Relaxed structures: AgSbS

In AgSbS at 3 GPa, every Ag atom was replaced by Li or Cu. Each began in the structure of AgSbS, and the atoms and the lattice relaxed at 3 GPa within its symmetry.

AgSbS (C2/m), at 3 GPa, relaxed in PBEsol (our DFT code):
{"group": "C2/m", "cell": {"a": 6.952, "b": 4.295, "c": 8.564, "beta": 90.42}, "sites": [["Ag", "4i", 0.1878, 0, 0.085], ["S", "4i", 0.0722, 0.5, 0.1902], ["Sb", "4i", 0.1766, 0, 0.5968]]}

AgSbS (C2/m), at 3 GPa, relaxed in vdW-DF2 (VASP):
{"group": "C2/m", "cell": {"a": 7.784, "b": 4.464, "c": 8.897, "beta": 91.36}, "sites": [["Ag", "4i", 0.1773, 0, 0.0814], ["S", "4i", 0.0888, 0.5, 0.1973], ["Sb", "4i", 0.1792, 0, 0.5933]]}

AgSbS (C2/m), at 3 GPa, relaxed in HISS (our DFT code):
{"group": "C2/m", "cell": {"a": 7.381, "b": 4.328, "c": 8.646, "beta": 91.61}, "sites": [["Ag", "4i", 0.2477, 0, 0.1077], ["S", "4i", 0.1024, 0.5, 0.1873], ["Sb", "4i", 0.18, 0, 0.592]]}

AgSbS (C2/m), at 3 GPa, relaxed in HSE06 (our DFT code):
{"group": "C2/m", "cell": {"a": 7.331, "b": 4.351, "c": 8.627, "beta": 91.27}, "sites": [["Ag", "4i", 0.2373, 0, 0.1057], ["S", "4i", 0.0971, 0.5, 0.1872], ["Sb", "4i", 0.1787, 0, 0.593]]}

AgSbS (C2/m), at 3 GPa, relaxed in AM05 (SIESTA):
{"group": "C2/m", "cell": {"a": 7.01, "b": 4.355, "c": 8.518, "beta": 90.37}, "sites": [["Ag", "4i", 0.1853, 0, 0.0843], ["S", "4i", 0.069, 0.5, 0.1881], ["Sb", "4i", 0.1766, 0, 0.5967]]}

LiSbS (C2/m), at 3 GPa, relaxed in PBEsol (our DFT code):
{"group": "C2/m", "cell": {"a": 6.938, "b": 4.216, "c": 8.308, "beta": 90.92}, "sites": [["Li", "4i", 0.2447, 0.5, 0.1085], ["S", "4i", 0.1075, 0.5, 0.8375], ["Sb", "4i", 0.1715, 0, 0.3985]]}

LiSbS (C2/m), at 3 GPa, relaxed in r2SCAN (our DFT code):
{"group": "C2/m", "cell": {"a": 7.187, "b": 4.173, "c": 8.524, "beta": 90.29}, "sites": [["Li", "4i", 0.2211, 0.5, 0.8922], ["S", "4i", 0.1221, 0.5, 0.166], ["Sb", "4i", 0.1722, 0, 0.598]]}

LiSbS (C2/m), at 3 GPa, relaxed in HISS (our DFT code):
{"group": "C2/m", "cell": {"a": 7.175, "b": 4.168, "c": 8.428, "beta": 90.11}, "sites": [["Li", "4i", 0.2234, 0.5, 0.107], ["S", "4i", 0.1216, 0.5, 0.8308], ["Sb", "4i", 0.1736, 0, 0.402]]}

LiSbS (C2/m), at 3 GPa, relaxed in HSE06 (our DFT code):
{"group": "C2/m", "cell": {"a": 7.135, "b": 4.181, "c": 8.445, "beta": 90.21}, "sites": [["Li", "4i", 0.2268, 0.5, 0.1073], ["S", "4i", 0.1195, 0.5, 0.8327], ["Sb", "4i", 0.1723, 0, 0.4011]]}

CuSbS (C2/m), at 3 GPa, relaxed in PBEsol (our DFT code):
{"group": "C2/m", "cell": {"a": 6.43, "b": 3.722, "c": 9.676, "beta": 102.8}, "sites": [["Cu", "4i", 0.1941, 0.5, 0.0817], ["S", "4i", 0.1122, 0.5, 0.8361], ["Sb", "4i", 0.1329, 0, 0.3979]]}
